Relaxed structures: NiCo2O4

One point defect at a time was put into NiCo2O4: O vacancy (next to 3 Co and 1 Ni); Ni-on-Co antisite (6-fold site); Co-on-Ni antisite. The perfect cell has 28 atoms. Its lattice was held, and the atoms relaxed.

NiCo2O4 (Imma), spin-polarized, relaxed in r2SCAN:
{"group": "Imma", "cell": {"a": 5.672, "b": 5.673, "c": 8.262}, "sites": [["Co", "4d", 0.25, 0.25, 0.75], ["Co", "4e", 0, 0.25, 0.1188], ["Ni", "4b", 0, 0, 0.5], ["O", "8h", 0, 0.0256, 0.7476], ["O", "8i", 0.2274, 0.25, 0.5212]]}

NiCo2O4 (Imma), spin-polarized, relaxed in PBEsol (doubtful):
{"group": "Imma", "cell": {"a": 5.662, "b": 5.669, "c": 8.028}, "sites": [["Co", "4a", 0, 0, 0], ["Co", "4e", 0, 0.25, 0.37], ["Ni", "4d", 0.25, 0.25, 0.75], ["O", "8h", 0, 0.0161, 0.7642], ["O", "8i", 0.2255, 0.25, 0.9932]]}

A neutral O vacancy (next to 3 Co and 1 Ni) in NiCo2O4 (Imma), 28-atom cell, spin-polarized, relaxed in r2SCAN:
27
Lattice="-5.673 0 0 0 -5.6723 0 0 0 8.2617" pbc="T T T"
O -1.192 -4.254 0.005
Co -5.638 -2.834 0.021
O -4.405 -1.418 0.018
Co -5.638 -0.002 0.021
Co -2.86 -1.418 1.124
O -5.583 -5.548 1.886
O -5.583 -2.96 1.886
Ni -4.248 -4.254 2.028
Ni -1.399 -4.254 2.086
O -2.88 -5.54 2.231
O -2.88 -2.969 2.231
Co -0.014 -1.418 3.058
Co -2.868 -5.668 4.125
O -4.122 -4.254 4.113
O -1.581 -4.254 4.121
Co -2.868 -2.84 4.125
O -4.125 -1.418 4.147
O -1.585 -1.418 4.148
Co -0.002 -4.254 5.204
O -2.914 -2.723 6.021
O -2.914 -0.113 6.021
Ni -4.271 -1.418 6.181
Ni -1.431 -1.418 6.205
O -5.614 -2.739 6.386
O -5.614 -0.097 6.386
Co -2.707 -4.254 7.109
O -1.437 -1.418 8.194

A neutral O vacancy (next to 3 Co and 1 Ni) in NiCo2O4 (Imma), 28-atom cell, spin-polarized, relaxed in PBEsol (doubtful):
27
Lattice="-5.6623 0 0 0 -5.6688 0 0 0 8.0284" pbc="T T T"
Co -5.65 -5.628 0.026
Co -5.65 -2.875 0.026
O -1.247 -4.252 0.056
Co -2.834 -1.417 1.027
O -5.641 -5.558 1.875
Ni -4.277 -4.252 1.933
O -5.641 -2.946 1.875
Ni -1.421 -4.252 2.015
O -2.86 -5.561 2.107
O -2.86 -2.943 2.107
Co -5.66 -1.417 2.962
Co -2.849 -5.665 4.011
O -4.112 -4.252 3.99
O -1.565 -4.252 3.962
Co -2.849 -2.838 4.011
O -4.117 -1.417 4.076
O -1.557 -1.417 4.063
Co -0.008 -4.252 5.071
O -2.843 -2.74 5.916
O -2.843 -0.095 5.916
Ni -4.256 -1.417 6.035
Ni -1.408 -1.417 6.029
O -5.653 -2.753 6.16
O -5.653 -0.082 6.16
Co -2.743 -4.252 6.94
O -4.387 -1.417 7.986
O -1.292 -1.417 7.98

A neutral Ni-on-Co antisite (6-fold site) in NiCo2O4 (Imma), 28-atom cell, spin-polarized, relaxed in r2SCAN (doubtful):
{"group": "P2/m", "cell": {"a": 5.672, "b": 5.673, "c": 8.262, "beta": 90.0}, "sites": [["Co", "1d", 0.5, 0, 0], ["Co", "1f", 0, 0.5, 0.5], ["Co", "1h", 0.5, 0.5, 0.5], ["Co", "2m", 0.2487, 0, 0.3693], ["Co", "2n", 0.254, 0.5, 0.1305], ["Ni", "1a", 0, 0, 0], ["Ni", "4o", 0.2498, 0.2505, 0.7495], ["O", "2m", 0.024, 0, 0.7654], ["O", "2m", 0.48, 0, 0.7713], ["O", "2n", 0.0192, 0.5, 0.7287], ["O", "2n", 0.4766, 0.5, 0.7284], ["O", "4o", 0.25, 0.2758, 0.5019], ["O", "4o", 0.2559, 0.2288, 0.9976]]}

A neutral Ni-on-Co antisite (6-fold site) in NiCo2O4 (Imma), 28-atom cell, spin-polarized, relaxed in PBEsol (doubtful):
{"group": "P2/m", "cell": {"a": 5.669, "b": 5.662, "c": 8.028, "beta": 90.0}, "sites": [["Co", "1d", 0.5, 0, 0], ["Co", "1f", 0, 0.5, 0.5], ["Co", "1h", 0.5, 0.5, 0.5], ["Co", "2m", 0.2475, 0, 0.3707], ["Co", "2n", 0.2525, 0.5, 0.1278], ["Ni", "1a", 0, 0, 0], ["Ni", "4o", 0.2509, 0.2505, 0.7497], ["O", "2m", 0.018, 0, 0.7589], ["O", "2m", 0.4852, 0, 0.7638], ["O", "2n", 0.0149, 0.5, 0.7362], ["O", "2n", 0.4838, 0.5, 0.7357], ["O", "4o", 0.2501, 0.2746, 0.5072], ["O", "4o", 0.2562, 0.2301, 0.9925]]}

A neutral Co-on-Ni antisite in NiCo2O4 (Imma), 28-atom cell, spin-polarized, relaxed in r2SCAN:
{"group": "P2/m", "cell": {"a": 5.673, "b": 5.672, "c": 8.262, "beta": 90.0}, "sites": [["Co", "1e", 0.5, 0.5, 0], ["Co", "2m", 0.2473, 0, 0.88], ["Co", "2n", 0.2495, 0.5, 0.6205], ["Co", "4o", 0.2529, 0.2501, 0.2479], ["Ni", "1b", 0, 0.5, 0], ["Ni", "1c", 0, 0, 0.5], ["Ni", "1g", 0.5, 0, 0.5], ["O", "2m", 0.0296, 0, 0.2524], ["O", "2m", 0.4763, 0, 0.2517], ["O", "2n", 0.0281, 0.5, 0.2453], ["O", "2n", 0.4807, 0.5, 0.2333], ["O", "4o", 0.2513, 0.2752, 0.0182], ["O", "4o", 0.2558, 0.23, 0.4779]]}

A neutral Co-on-Ni antisite in NiCo2O4 (Imma), 28-atom cell, spin-polarized, relaxed in PBEsol (doubtful):
{"group": "P2/m", "cell": {"a": 5.662, "b": 5.669, "c": 8.028, "beta": 90.0}, "sites": [["Co", "1e", 0.5, 0.5, 0], ["Co", "2m", 0.2508, 0, 0.8784], ["Co", "2n", 0.2468, 0.5, 0.6204], ["Co", "4o", 0.2516, 0.2505, 0.2493], ["Ni", "1b", 0, 0.5, 0], ["Ni", "1c", 0, 0, 0.5], ["Ni", "1g", 0.5, 0, 0.5], ["O", "2m", 0.026, 0, 0.2558], ["O", "2m", 0.4757, 0, 0.2572], ["O", "2n", 0.0261, 0.5, 0.2429], ["O", "2n", 0.4777, 0.5, 0.2379], ["O", "4o", 0.2507, 0.2338, 0.4857], ["O", "4o", 0.2561, 0.2705, 0.0134]]}
